Relaxed structures: Mn2SeTe

In a sheet of Mn2SeTe, every Mn atom was replaced by Fe, Pd or Pt. Each began in the structure of Mn2SeTe, and the atoms and the in-plane lattice relaxed within its symmetry.

A sheet of Pt2SeTe, unstable to distortion according to a learned potential, relaxed in PBEsol:
4
Lattice="3.8465 0 0 0 3.8465 0 0 0 16.2453" pbc="T T F"
Te 0 0 6.341
Pt 1.923 0 8.247
Pt 0 1.923 8.247
Se 1.923 1.923 9.901

A sheet of Pd2SeTe, held on the lattice of Mn2SeTe, relaxed in PBEsol:
4
Lattice="3.5932 0 0 0 3.5932 0 0 0 16.4051" pbc="T T F"
Te 0 0 6.304
Pd 1.797 0 8.356
Pd 0 1.797 8.356
Se 1.797 1.797 10.097
